Crystal record: MgZrIrNi (F-43m)

This crystal was built from MgZrIrCo (F-43m) by replacing Co by Ni.

Structure relaxed by r2SCAN in our DFT code. Also run on that structure: RPA@r2SCAN (VASP). Relaxed separately: the hybrid HSE06 (our DFT code) and PBEsol (VASP).

Computing times, on virtual CPUs of a shared AMD EPYC server
Method | k-points | One run
r2SCAN (our DFT code) | 10×10×10 | 28 s on 1 CPU
r2SCAN (VASP) | 10×10×10 | not given
PBEsol (VASP) | 10×10×10 | not given
r2SCAN+SOC (VASP) | 10×10×10 | not given
rMGGAC (VASP) | 10×10×10 | not given
MS2 (GPAW) | 10×10×10 | not given
HISS (our DFT code) | 8×8×8 | 42 s on 4 CPUs
HSE06 (our DFT code) | 8×8×8 | 39 s on 4 CPUs
RPA@r2SCAN (VASP) | n/a | not given
PBEsol+DMFT (w2dynamics) | 16×16×16 | not given
One run is the wall time to compute the 4-atom cell from scratch, at fixed geometry with those k-points, plus any analysis of its bands, orbitals and charges, which differs between methods. The RPA's time for a cell covers about twenty starts of its program, on the primitive cell and several k-meshes, which count as one run. DMFT's k-points and times are for primitive cells, which can have fewer atoms, and one run covers its bands and all the iterations of its loop.

The properties listed below are for a state with no moment on Ni. The RPA's numerical error is about 5 meV per atom in a crystal with a clear gap and 15 in one without, or at times three times that, so it doesn't resolve smaller differences. Its formation energies count from magnetic elements whose own energies can be 0.1 to 0.2 eV per atom off. HSE06 tends to make a metal's bands too wide and its moments too large, so a GGA is often nearer to measurement. The density of states is a broadened average over interpolated bands, and can be 20% or more from the value at the Fermi level itself.

The crystal is cubic (F-43m). Its primitive cell in JSON:
{"lattice_angstrom": [[-3.1595, -2.2341, -2.2341], [0.0, -4.4682, 0.0], [-3.1595, -2.2341, 2.2341]], "species": ["Mg", "Ni", "Zr", "Ir"], "fractional": [[0.0, 0.0, 0.0], [0.75, 0.75, 0.75], [0.5, 0.5, 0.5], [0.25, 0.25, 0.25]]}

Property | r2SCAN | HSE06 | PBEsol | RPA@r2SCAN
Formation energy (eV/atom) | −0.584 | −0.621 | −0.544 | −0.559
Volume per atom (Å³) | 15.77 | 15.68 | 15.53 | n/a
Bulk modulus (GPa) | n/a | 159 | 161 | n/a
Density of states at E_F (states/eV per atom) | 0.59 | 0.53 | 0.60 | n/a
Shear modulus (GPa) | n/a | n/a | 45 | n/a
Debye temperature from elasticity (K) | n/a | n/a | 287 | n/a

It has no band gap in r2SCAN. It has none in HISS or HSE06 either. Dynamical mean-field theory (PBEsol+DMFT in w2dynamics; U = 8.5 eV and J = 0.93 eV on Ni d) describes the paramagnet at 600 K. Such results depend on U and J. The paramagnet is a Fermi liquid. It has a mass enhancement of 1.2 and no large unscreened d moment.

At 0 K, r2SCAN finds no imaginary vibration at the zone centre, though the hybrid HISS in our DFT code finds almost no stiffness against one strain.